Relaxed structures: In2Ga3PAs4

One point defect at a time was put into In2Ga3PAs4: Ga vacancy (next to 2 As and 2 P); As vacancy (next to 2 Ga and 2 In); In vacancy. The perfect cell has 30 atoms. Its lattice was held, and the atoms relaxed.

In2Ga3PAs4 (Cm), relaxed in r2SCAN:
{"group": "Cm", "cell": {"a": 7.114, "b": 20.493, "c": 4.088, "beta": 125.08}, "sites": [["As", "4b", 0.2344, 0.205, 0.7343], ["As", "4b", 0.2747, 0.4012, 0.7747], ["Ga", "2a", 0.0136, 0, 0.0136], ["Ga", "4b", 0.4957, 0.2991, 0.9957], ["In", "4b", 0.4965, 0.0998, 0.9966], ["P", "2a", 0.234, 0, 0.734]]}

In2Ga3PAs4 (Cm), relaxed in PBEsol:
{"group": "Cm", "cell": {"a": 7.093, "b": 20.441, "c": 4.08, "beta": 125.12}, "sites": [["As", "4b", 0.2258, 0.0987, 0.2257], ["As", "4b", 0.2654, 0.2951, 0.2655], ["Ga", "2a", 0.4857, 0.5, 0.9858], ["Ga", "4b", 0.0042, 0.2008, 0.0042], ["In", "4b", 0.0037, 0.4003, 0.0036], ["P", "2a", 0.266, 0.5, 0.2661]]}

In2Ga3PAs4 (started in Cm), relaxed in r2SCAN+D3(BJ)-ATM:
{"group": "Imm2", "cell": {"a": 4.072, "b": 20.416, "c": 5.8}, "sites": [["As", "4d", 0, 0.0988, 0.2253], ["As", "4d", 0, 0.2949, 0.2657], ["Ga", "2a", 0, 0, 0.9862], ["Ga", "4d", 0, 0.2008, 0.0043], ["In", "4d", 0, 0.4001, 0.0038], ["P", "2b", 0, 0.5, 0.266]]}

A neutral Ga vacancy (next to 2 As and 2 P) in In2Ga3PAs4 (Cm), 30-atom cell, relaxed in r2SCAN:
29
Lattice="-4.0884 0 -5.8214 -8.1769 0 5.8214 2.0442 10.2465 2.9107" pbc="T T T"
In -6.146 1.982 -3.034
As -4.102 6.045 -1.573
As -4.108 1.999 -1.37
As -8.166 2.009 -1.319
Ga -4.095 4.088 -0.066
In -4.102 8.264 -0.123
Ga -8.17 4.109 -0.028
Ga -8.165 0 0.148
Ga -4.104 0 0.105
P -2.039 0 1.209
P -10.23 0 1.279
As -2.058 4.202 1.338
P -6.134 0 1.402
As -10.214 4.191 1.388
As -6.134 4.18 1.382
As -2.063 8.247 1.541
As -6.122 8.238 1.592
Ga -10.211 6.207 2.846
Ga -2.051 6.159 2.845
In -10.122 1.967 2.905
Ga -6.126 6.138 2.883
In -6.207 2.031 2.963
As -8.17 6.055 4.299
As -4.09 6.066 4.293
As -8.177 1.812 4.707
Ga -8.167 4.04 5.757
In -8.078 8.28 5.816
In -4.163 8.215 5.874
As -6.133 8.435 7.617

A neutral Ga vacancy (next to 2 As and 2 P) in In2Ga3PAs4 (Cm), 30-atom cell, relaxed in PBEsol:
29
Lattice="-4.0804 0 -5.8015 -8.1609 0 5.8015 2.0402 10.2207 2.9008" pbc="T T T"
In -6.137 1.96 -3.039
As -4.09 6.037 -1.573
As -4.096 1.989 -1.38
As -8.151 1.997 -1.326
Ga -4.092 4.073 -0.066
In -4.097 8.261 -0.138
Ga -8.159 4.094 -0.028
Ga -4.085 0 0.11
Ga -8.16 0 0.156
P -10.258 0 1.244
P -1.974 0 1.15
As -2.05 4.184 1.328
P -6.122 0 1.4
As -10.193 4.183 1.397
As -6.126 4.16 1.383
As -2.056 8.231 1.521
As -6.111 8.223 1.575
Ga -2.052 6.148 2.835
Ga -10.182 6.235 2.825
In -10.075 1.949 2.898
Ga -6.119 6.127 2.873
In -6.224 2.019 2.969
As -8.153 6.038 4.298
As -4.086 6.061 4.284
As -8.166 1.696 4.746
Ga -8.141 3.986 5.726
In -8.034 8.271 5.798
In -4.183 8.202 5.87
As -6.126 8.525 7.646

A neutral Ga vacancy (next to 2 As and 2 P) in In2Ga3PAs4 (Cm), 30-atom cell, relaxed in r2SCAN+D3(BJ)-ATM:
29
Lattice="-4.0722 0 -5.8002 -8.1444 0 5.8002 2.0361 10.2079 2.9001" pbc="T T T"
In -6.121 1.969 -3.028
As -4.086 6.022 -1.568
As -4.091 1.991 -1.367
As -8.134 2 -1.316
Ga -4.079 4.071 -0.065
In -4.085 8.239 -0.128
Ga -8.138 4.092 -0.027
Ga -8.138 0 0.148
Ga -4.082 0 0.106
P -2.009 0 1.187
P -10.208 0 1.264
As -2.049 4.186 1.332
P -6.11 0 1.396
As -10.174 4.177 1.387
As -6.111 4.163 1.378
As -2.055 8.217 1.533
As -6.098 8.208 1.584
Ga -2.043 6.137 2.835
Ga -10.168 6.194 2.834
In -10.076 1.956 2.895
Ga -6.102 6.116 2.873
In -6.189 2.022 2.956
As -8.138 6.031 4.287
As -4.075 6.045 4.278
As -8.146 1.778 4.705
Ga -8.132 4.014 5.734
In -8.04 8.252 5.795
In -4.153 8.186 5.856
As -6.11 8.43 7.605

A neutral As vacancy (next to 2 Ga and 2 In) in In2Ga3PAs4 (Cm), 30-atom cell, spin-polarized, relaxed in r2SCAN:
29
Lattice="-4.0884 0 -5.8214 -8.1769 0 5.8214 2.0442 10.2465 2.9107" pbc="T T T"
In -6.118 2.098 -2.869
Ga -2.017 9.978 -2.57
As -4.084 6.034 -1.532
As -8.375 2.043 -1.406
As -3.881 2.048 -1.385
Ga -8.225 4.127 -0.068
Ga -8.205 0.022 0.003
Ga -4.08 4.076 -0.002
In -4.084 8.185 -0.007
Ga -4.089 0.068 0.051
P -6.172 0.069 1.307
As -6.181 4.165 1.328
P -2.05 0.044 1.395
P -10.175 0.087 1.412
As -10.21 4.159 1.388
As -2.035 4.212 1.372
As -6.173 8.232 1.543
As -2.038 8.247 1.615
Ga -6.167 6.125 2.818
In -6.606 2.056 2.943
Ga -10.21 6.105 2.889
Ga -2.04 6.143 2.894
In -9.653 2.11 3.061
As -4.127 6.053 4.223
As -8.162 6.027 4.288
In -4.091 8.237 5.699
Ga -8.174 3.995 5.761
In -8.187 8.208 5.794
As -6.109 8.228 7.397

A neutral As vacancy (next to 2 Ga and 2 In) in In2Ga3PAs4 (Cm), 30-atom cell, spin-polarized, relaxed in PBEsol (doubtful):
29
Lattice="-4.0804 0 -5.8015 -8.1609 0 5.8015 2.0402 10.2207 2.9008" pbc="T T T"
In -6.116 2.082 -2.875
Ga -1.996 10.069 -2.612
As -4.081 6.018 -1.526
As -8.345 2.034 -1.39
As -3.884 2.037 -1.394
Ga -8.211 4.113 -0.059
Ga -8.186 0.024 0.03
Ga -4.083 4.055 -0.007
In -4.076 8.175 -0.018
Ga -4.082 0.071 0.06
P -6.159 0.073 1.32
As -6.174 4.148 1.335
As -2.033 4.185 1.345
P -2.049 0.043 1.377
P -10.132 0.111 1.444
As -10.201 4.116 1.381
As -6.163 8.22 1.539
As -2.038 8.227 1.604
Ga -6.158 6.115 2.808
Ga -10.203 6.093 2.865
Ga -2.031 6.124 2.874
In -6.564 2.049 2.957
In -9.612 2.113 3.109
As -4.116 6.032 4.204
As -8.153 5.987 4.271
Ga -8.168 3.919 5.702
In -4.092 8.21 5.685
In -8.172 8.186 5.767
As -6.099 8.223 7.378

A neutral As vacancy (next to 2 Ga and 2 In) in In2Ga3PAs4 (Cm), 30-atom cell, spin-polarized, relaxed in r2SCAN+D3(BJ)-ATM:
29
Lattice="-4.0722 0 -5.8002 -8.1444 0 5.8002 2.0361 10.2079 2.9001" pbc="T T T"
In -6.095 2.093 -2.86
Ga -2.008 9.959 -2.571
As -4.068 6.011 -1.526
As -8.343 2.035 -1.401
As -3.865 2.04 -1.382
Ga -8.193 4.11 -0.065
Ga -8.172 0.022 0.005
Ga -4.064 4.059 -0.001
In -4.066 8.156 -0.01
Ga -4.074 0.07 0.053
P -6.147 0.074 1.305
As -6.157 4.145 1.326
P -2.043 0.048 1.387
P -10.134 0.093 1.409
As -10.172 4.138 1.384
As -2.023 4.196 1.362
As -6.148 8.202 1.538
As -2.029 8.218 1.61
Ga -6.142 6.101 2.807
In -6.584 2.048 2.946
Ga -10.17 6.083 2.877
Ga -2.03 6.12 2.881
In -9.61 2.102 3.063
As -4.109 6.027 4.206
As -8.129 5.995 4.274
Ga -8.14 3.958 5.733
In -4.074 8.205 5.675
In -8.156 8.175 5.768
As -6.084 8.201 7.369

A neutral In vacancy in In2Ga3PAs4 (Cm), 30-atom cell, relaxed in r2SCAN:
29
Lattice="-4.0884 0 -5.8214 -8.1769 0 5.8214 2.0442 10.2465 2.9107" pbc="T T T"
Ga -4.037 0.066 -5.732
In -6.28 2.047 -2.899
As -4.106 6.038 -1.539
As -8.516 2.026 -1.398
As -4.091 2.032 -1.349
Ga -8.148 4.07 -0.025
Ga -4.164 4.097 0.008
In -4.108 8.217 -0.048
Ga -8.152 0.047 0.085
Ga -4.158 0.033 0.11
P -2.059 0.033 1.338
As -2.06 4.174 1.339
P -6.154 0.215 1.425
As -10.189 4.21 1.401
As -6.153 3.939 1.469
As -6.166 8.217 1.589
As -2.063 8.235 1.604
Ga -6.146 6.031 2.779
In -10.058 2.051 2.936
Ga -10.195 6.136 2.915
Ga -2.056 6.123 2.864
As -8.144 6.028 4.305
As -4.111 6.036 4.264
P -8.143 10.245 4.318
As -7.835 2.022 4.433
In -4.102 8.31 5.692
Ga -8.124 4.048 5.796
In -8.149 8.192 5.826
As -6.09 8.24 7.454

A neutral In vacancy in In2Ga3PAs4 (Cm), 30-atom cell, relaxed in PBEsol:
29
Lattice="-4.0804 0 -5.8015 -8.1609 0 5.8015 2.0402 10.2207 2.9008" pbc="T T T"
Ga -4.027 0.092 -5.726
In -6.274 2.04 -2.868
As -8.569 2.015 -1.45
As -4.101 6.021 -1.521
As -4.08 2.027 -1.347
Ga -8.126 4.028 -0.032
Ga -4.165 4.078 0.026
In -4.099 8.206 -0.05
Ga -4.151 0.046 0.128
Ga -8.128 0.071 0.079
P -2.048 0.045 1.334
As -2.054 4.152 1.336
P -10.165 0.007 1.395
As -10.17 4.191 1.391
P -6.145 0.271 1.451
As -6.151 3.859 1.499
As -6.154 8.196 1.589
As -2.063 8.225 1.608
Ga -6.132 5.995 2.769
In -10.028 2.045 2.937
Ga -10.177 6.117 2.907
Ga -2.052 6.105 2.856
As -8.128 6.014 4.296
As -4.103 6.022 4.261
As -7.752 2.016 4.356
In -4.093 8.308 5.668
Ga -8.11 4.011 5.762
In -8.136 8.181 5.805
As -6.077 8.224 7.428

A neutral In vacancy in In2Ga3PAs4 (Cm), 30-atom cell, relaxed in r2SCAN+D3(BJ)-ATM:
29
Lattice="-4.0722 0 -5.8002 -8.1444 0 5.8002 2.0361 10.2079 2.9001" pbc="T T T"
Ga -4.017 0.071 -5.713
In -6.26 2.041 -2.887
As -4.091 6.014 -1.532
As -8.506 2.017 -1.404
As -4.073 2.025 -1.347
In -4.092 8.188 -0.051
Ga -8.116 4.05 -0.025
Ga -4.152 4.08 0.011
Ga -8.12 0.049 0.084
Ga -4.146 0.038 0.113
P -2.05 0.037 1.329
As -2.051 4.157 1.33
P -6.133 0.234 1.428
As -10.147 4.196 1.399
As -6.132 3.905 1.472
As -6.143 8.185 1.583
As -2.058 8.207 1.602
Ga -6.122 6.002 2.766
In -10.009 2.044 2.928
Ga -10.154 6.114 2.908
Ga -2.049 6.099 2.852
As -4.096 6.012 4.249
As -8.11 6.004 4.292
P -8.109 10.206 4.305
As -7.776 2.014 4.406
In -4.087 8.283 5.664
Ga -8.088 4.027 5.773
In -8.118 8.159 5.808
As -6.062 8.21 7.429
